Relaxed structures: In3As2Sb

One point defect at a time was put into In3As2Sb: As vacancy (site 1 of 4); As vacancy (site 2 of 4). The perfect cell has 36 atoms. Its lattice was held, and the atoms relaxed.

A neutral As vacancy (site 1 of 4) in In3As2Sb (P3m1), 36-atom cell, spin-polarized, relaxed in PBEsol (VASP):
{"group": "P31m", "cell": {"a": 7.62, "c": 21.715}, "sites": [["As", "1a", 0, 0, 0.039], ["As", "2b", "1/3", "2/3", 0.0328], ["As", "2b", "1/3", "2/3", 0.7155], ["As", "3c", 0, 0.3233, 0.8713], ["As", "3c", 0, 0.3372, 0.1985], ["In", "1a", 0, 0, 0.162], ["In", "1a", 0, 0, 0.4943], ["In", "1a", 0, 0, 0.8147], ["In", "2b", "1/3", "2/3", 0.1564], ["In", "2b", "1/3", "2/3", 0.5097], ["In", "2b", "1/3", "2/3", 0.837], ["In", "3c", 0, 0.3012, 0.6901], ["In", "3c", 0, 0.3266, 0.9946], ["In", "3c", 0, 0.3422, 0.3213], ["Sb", "1a", 0, 0, 0.3658], ["Sb", "2b", "1/3", "2/3", 0.377], ["Sb", "3c", 0, 0.3191, 0.5564]]}

A neutral As vacancy (site 2 of 4) in In3As2Sb (P3m1), 36-atom cell, spin-polarized, relaxed in PBEsol (VASP):
{"group": "P31m", "cell": {"a": 7.62, "c": 21.715}, "sites": [["As", "1a", 0, 0, 0.2006], ["As", "2b", "1/3", "2/3", 0.1926], ["As", "2b", "1/3", "2/3", 0.8777], ["As", "3c", 0, 0.6772, 0.7243], ["As", "3c", 0, 0.6792, 0.0318], ["In", "1a", 0, 0, 0.3232], ["In", "1a", 0, 0, 0.6763], ["In", "1a", 0, 0, 0.9718], ["In", "2b", "1/3", "2/3", 0.3151], ["In", "2b", "1/3", "2/3", 0.6894], ["In", "2b", "1/3", "2/3", 0.9992], ["In", "3c", 0, 0.6588, 0.5008], ["In", "3c", 0, 0.675, 0.1549], ["In", "3c", 0, 0.6917, 0.8491], ["Sb", "1a", 0, 0, 0.5458], ["Sb", "2b", "1/3", "2/3", 0.5556], ["Sb", "3c", 0, 0.6606, 0.3698]]}
